Relaxed structures: Ti2SbS

One point defect at a time was put into Ti2SbS: Sb vacancy; Sb interstitial; O interstitial. The perfect cell has 52 atoms. Its lattice was held, and the atoms relaxed.

Ti2SbS (R3m), relaxed in PBEsol:
{"group": "R3m", "cell": {"a": 3.518, "c": 19.252}, "sites": [["S", "3a", 0, 0, 0.6024], ["Sb", "3a", 0, 0, 0.4339], ["Ti", "3a", 0, 0, 0.2036], ["Ti", "3a", 0, 0, 0.9998]]}

Ti2SbS (R3m), relaxed in r2SCAN+D3(BJ)-ATM:
{"group": "R3m", "cell": {"a": 3.547, "c": 19.297}, "sites": [["S", "3a", 0, 0, 0.6026], ["Sb", "3a", 0, 0, 0.4338], ["Ti", "3a", 0, 0, 0.0005], ["Ti", "3a", 0, 0, 0.2029]]}

A neutral Sb vacancy in Ti2SbS (R3m), 52-atom cell, relaxed in r2SCAN:
{"group": "R3", "cell": {"a": 12.856, "c": 19.361}, "sites": [["S", "3a", 0, 0, 0.2546], ["S", "9b", 0.0242, 0.4356, 0.9096], ["S", "9b", 0.051, 0.8726, 0.5764], ["S", "9b", 0.1023, 0.7439, 0.9085], ["S", "9b", 0.1792, 0.0515, 0.91], ["Sb", "9b", 0.0323, 0.4403, 0.0789], ["Sb", "9b", 0.0516, 0.8711, 0.7455], ["Sb", "9b", 0.107, 0.7445, 0.0797], ["Sb", "9b", 0.1785, 0.0516, 0.0791], ["Ti", "3a", 0, 0, 0.6436], ["Ti", "3a", 0, 0, 0.8448], ["Ti", "9b", 0.0249, 0.4362, 0.3109], ["Ti", "9b", 0.0251, 0.434, 0.5113], ["Ti", "9b", 0.0505, 0.8764, 0.1797], ["Ti", "9b", 0.0517, 0.8711, 0.977], ["Ti", "9b", 0.1011, 0.7426, 0.3103], ["Ti", "9b", 0.1025, 0.7443, 0.5114], ["Ti", "9b", 0.1841, 0.0527, 0.5147], ["Ti", "9b", 0.1889, 0.0539, 0.3068]]}

A neutral Sb vacancy in Ti2SbS (R3m), 52-atom cell, relaxed in PBEsol:
{"group": "R3", "cell": {"a": 12.684, "c": 19.252}, "sites": [["S", "3a", 0, 0, 0.2533], ["S", "9b", 0.0249, 0.4356, 0.9099], ["S", "9b", 0.0509, 0.8724, 0.5768], ["S", "9b", 0.103, 0.7442, 0.9088], ["S", "9b", 0.1792, 0.0513, 0.9103], ["Sb", "9b", 0.0314, 0.4398, 0.0788], ["Sb", "9b", 0.0511, 0.8709, 0.7453], ["Sb", "9b", 0.1063, 0.7449, 0.0796], ["Sb", "9b", 0.1787, 0.0516, 0.0787], ["Ti", "3a", 0, 0, 0.6428], ["Ti", "3a", 0, 0, 0.8456], ["Ti", "9b", 0.0251, 0.4363, 0.3103], ["Ti", "9b", 0.0255, 0.4343, 0.5117], ["Ti", "9b", 0.0505, 0.8761, 0.1802], ["Ti", "9b", 0.0515, 0.871, 0.976], ["Ti", "9b", 0.1009, 0.7431, 0.3093], ["Ti", "9b", 0.1025, 0.7444, 0.5124], ["Ti", "9b", 0.1838, 0.0526, 0.5149], ["Ti", "9b", 0.187, 0.0533, 0.3072]]}

A neutral Sb vacancy in Ti2SbS (R3m), 52-atom cell, relaxed in r2SCAN+D3(BJ)-ATM:
{"group": "R3", "cell": {"a": 12.788, "c": 19.297}, "sites": [["S", "3a", 0, 0, 0.2543], ["S", "9b", 0.024, 0.4355, 0.9095], ["S", "9b", 0.051, 0.8725, 0.5766], ["S", "9b", 0.1025, 0.744, 0.9086], ["S", "9b", 0.1792, 0.0515, 0.91], ["Sb", "9b", 0.0323, 0.4403, 0.0789], ["Sb", "9b", 0.0515, 0.8712, 0.7455], ["Sb", "9b", 0.107, 0.7445, 0.0796], ["Sb", "9b", 0.1785, 0.0516, 0.079], ["Ti", "3a", 0, 0, 0.6436], ["Ti", "3a", 0, 0, 0.8448], ["Ti", "9b", 0.0249, 0.4361, 0.3111], ["Ti", "9b", 0.0252, 0.4341, 0.5112], ["Ti", "9b", 0.0504, 0.8763, 0.1796], ["Ti", "9b", 0.0517, 0.8711, 0.9771], ["Ti", "9b", 0.1011, 0.7427, 0.3104], ["Ti", "9b", 0.1025, 0.7443, 0.5113], ["Ti", "9b", 0.1832, 0.0524, 0.5143], ["Ti", "9b", 0.1883, 0.0536, 0.3071]]}

A neutral Sb interstitial in Ti2SbS (R3m), 52-atom cell, relaxed in r2SCAN:
{"group": "R3", "cell": {"a": 12.856, "c": 19.361}, "sites": [["S", "3a", 0, 0, 0.3979], ["S", "9b", 0.0299, 0.4418, 0.0613], ["S", "9b", 0.0463, 0.8689, 0.7271], ["S", "9b", 0.1056, 0.7386, 0.0626], ["S", "9b", 0.1788, 0.0589, 0.0683], ["Sb", "3a", 0, 0, 0.2208], ["Sb", "3a", 0, 0, 0.5659], ["Sb", "9b", 0.0232, 0.4395, 0.2329], ["Sb", "9b", 0.0509, 0.8758, 0.8994], ["Sb", "9b", 0.1019, 0.7423, 0.2324], ["Sb", "9b", 0.1627, 0.4312, 0.8999], ["Ti", "3a", 0, 0, 0.0002], ["Ti", "3a", 0, 0, 0.7937], ["Ti", "9b", 0.0366, 0.4398, 0.4546], ["Ti", "9b", 0.0367, 0.4397, 0.6767], ["Ti", "9b", 0.0495, 0.8755, 0.3277], ["Ti", "9b", 0.0608, 0.8705, 0.1279], ["Ti", "9b", 0.1018, 0.7401, 0.6663], ["Ti", "9b", 0.1046, 0.745, 0.4632], ["Ti", "9b", 0.1765, 0.0498, 0.4645], ["Ti", "9b", 0.1796, 0.0493, 0.6642]]}

A neutral Sb interstitial in Ti2SbS (R3m), 52-atom cell, relaxed in PBEsol:
{"group": "R3", "cell": {"a": 12.684, "c": 19.252}, "sites": [["S", "3a", 0, 0, 0.3978], ["S", "9b", 0.0297, 0.4412, 0.061], ["S", "9b", 0.0465, 0.869, 0.7264], ["S", "9b", 0.1058, 0.7397, 0.0628], ["S", "9b", 0.1789, 0.0581, 0.0698], ["Sb", "3a", 0, 0, 0.2217], ["Sb", "3a", 0, 0, 0.5655], ["Sb", "9b", 0.0231, 0.4404, 0.2323], ["Sb", "9b", 0.0495, 0.8764, 0.899], ["Sb", "9b", 0.1016, 0.7411, 0.2325], ["Sb", "9b", 0.1628, 0.4299, 0.8997], ["Ti", "3a", 0, 0, 0.0025], ["Ti", "3a", 0, 0, 0.7918], ["Ti", "9b", 0.0375, 0.4403, 0.4544], ["Ti", "9b", 0.0377, 0.4402, 0.6766], ["Ti", "9b", 0.0497, 0.875, 0.3286], ["Ti", "9b", 0.0591, 0.8693, 0.1289], ["Ti", "9b", 0.1027, 0.7399, 0.6674], ["Ti", "9b", 0.1042, 0.7444, 0.4616], ["Ti", "9b", 0.1769, 0.0498, 0.4635], ["Ti", "9b", 0.18, 0.0494, 0.6641]]}

A neutral Sb interstitial in Ti2SbS (R3m), 52-atom cell, relaxed in r2SCAN+D3(BJ)-ATM:
{"group": "R3", "cell": {"a": 12.788, "c": 19.297}, "sites": [["S", "3a", 0, 0, 0.398], ["S", "9b", 0.0299, 0.4419, 0.0612], ["S", "9b", 0.0463, 0.8689, 0.727], ["S", "9b", 0.1056, 0.7387, 0.0625], ["S", "9b", 0.1788, 0.0591, 0.0686], ["Sb", "3a", 0, 0, 0.2207], ["Sb", "3a", 0, 0, 0.5658], ["Sb", "9b", 0.023, 0.4394, 0.2328], ["Sb", "9b", 0.0508, 0.876, 0.8993], ["Sb", "9b", 0.1019, 0.7421, 0.2324], ["Sb", "9b", 0.1632, 0.4312, 0.8999], ["Ti", "3a", 0, 0, 0.0005], ["Ti", "3a", 0, 0, 0.7937], ["Ti", "9b", 0.0367, 0.4398, 0.4547], ["Ti", "9b", 0.037, 0.4397, 0.6766], ["Ti", "9b", 0.0493, 0.8754, 0.3275], ["Ti", "9b", 0.061, 0.8703, 0.1282], ["Ti", "9b", 0.102, 0.7402, 0.6662], ["Ti", "9b", 0.1045, 0.7447, 0.4633], ["Ti", "9b", 0.1767, 0.0498, 0.4645], ["Ti", "9b", 0.1796, 0.0492, 0.664]]}

A neutral O interstitial in Ti2SbS (R3m), 52-atom cell, relaxed in r2SCAN:
{"group": "R3", "cell": {"a": 12.856, "c": 19.361}, "sites": [["O", "3a", 0, 0, 0.1475], ["S", "3a", 0, 0, 0.3973], ["S", "9b", 0.0247, 0.4362, 0.065], ["S", "9b", 0.0501, 0.8721, 0.7319], ["S", "9b", 0.1019, 0.7431, 0.0651], ["S", "9b", 0.1846, 0.0571, 0.0601], ["Sb", "3a", 0, 0, 0.5659], ["Sb", "9b", 0.0263, 0.4362, 0.2335], ["Sb", "9b", 0.0522, 0.8707, 0.9003], ["Sb", "9b", 0.1047, 0.7461, 0.2326], ["Sb", "9b", 0.1899, 0.0546, 0.2373], ["Ti", "3a", 0, 0, 0.7986], ["Ti", "3a", 0, 0, 0.9974], ["Ti", "9b", 0.0244, 0.4354, 0.6688], ["Ti", "9b", 0.0248, 0.4362, 0.4634], ["Ti", "9b", 0.0507, 0.8711, 0.3327], ["Ti", "9b", 0.0512, 0.8787, 0.1352], ["Ti", "9b", 0.096, 0.7432, 0.6648], ["Ti", "9b", 0.1018, 0.7429, 0.4647], ["Ti", "9b", 0.1784, 0.0505, 0.6668], ["Ti", "9b", 0.1807, 0.0519, 0.4639]]}

A neutral O interstitial in Ti2SbS (R3m), 52-atom cell, relaxed in PBEsol:
{"group": "R3", "cell": {"a": 12.684, "c": 19.252}, "sites": [["O", "3a", 0, 0, 0.152], ["S", "3a", 0, 0, 0.3974], ["S", "9b", 0.0249, 0.4359, 0.0651], ["S", "9b", 0.0501, 0.8717, 0.7322], ["S", "9b", 0.1022, 0.7429, 0.0651], ["S", "9b", 0.1818, 0.0561, 0.0607], ["Sb", "3a", 0, 0, 0.5659], ["Sb", "9b", 0.026, 0.4359, 0.2332], ["Sb", "9b", 0.0526, 0.8704, 0.8997], ["Sb", "9b", 0.1049, 0.7457, 0.2327], ["Sb", "9b", 0.1904, 0.0549, 0.2371], ["Ti", "3a", 0, 0, 0.7979], ["Ti", "3a", 0, 0, 0.9966], ["Ti", "9b", 0.0233, 0.4358, 0.4623], ["Ti", "9b", 0.0261, 0.436, 0.6696], ["Ti", "9b", 0.0507, 0.8712, 0.3331], ["Ti", "9b", 0.0517, 0.8779, 0.1337], ["Ti", "9b", 0.0973, 0.7432, 0.6658], ["Ti", "9b", 0.1017, 0.7433, 0.464], ["Ti", "9b", 0.1783, 0.0502, 0.6677], ["Ti", "9b", 0.1803, 0.0519, 0.4631]]}

A neutral O interstitial in Ti2SbS (R3m), 52-atom cell, relaxed in r2SCAN+D3(BJ)-ATM:
{"group": "R3", "cell": {"a": 12.788, "c": 19.297}, "sites": [["O", "3a", 0, 0, 0.1483], ["S", "3a", 0, 0, 0.3973], ["S", "9b", 0.0247, 0.4362, 0.065], ["S", "9b", 0.0502, 0.8721, 0.732], ["S", "9b", 0.102, 0.7432, 0.065], ["S", "9b", 0.1842, 0.0569, 0.0603], ["Sb", "3a", 0, 0, 0.5658], ["Sb", "9b", 0.0262, 0.4361, 0.2334], ["Sb", "9b", 0.0522, 0.8707, 0.9003], ["Sb", "9b", 0.1048, 0.746, 0.2326], ["Sb", "9b", 0.1899, 0.0546, 0.2372], ["Ti", "3a", 0, 0, 0.7987], ["Ti", "3a", 0, 0, 0.9972], ["Ti", "9b", 0.0246, 0.4361, 0.4635], ["Ti", "9b", 0.0247, 0.4354, 0.6687], ["Ti", "9b", 0.0506, 0.8711, 0.3326], ["Ti", "9b", 0.0515, 0.878, 0.1351], ["Ti", "9b", 0.0964, 0.7434, 0.6648], ["Ti", "9b", 0.1017, 0.7429, 0.4647], ["Ti", "9b", 0.1784, 0.0505, 0.6668], ["Ti", "9b", 0.1806, 0.0518, 0.4639]]}
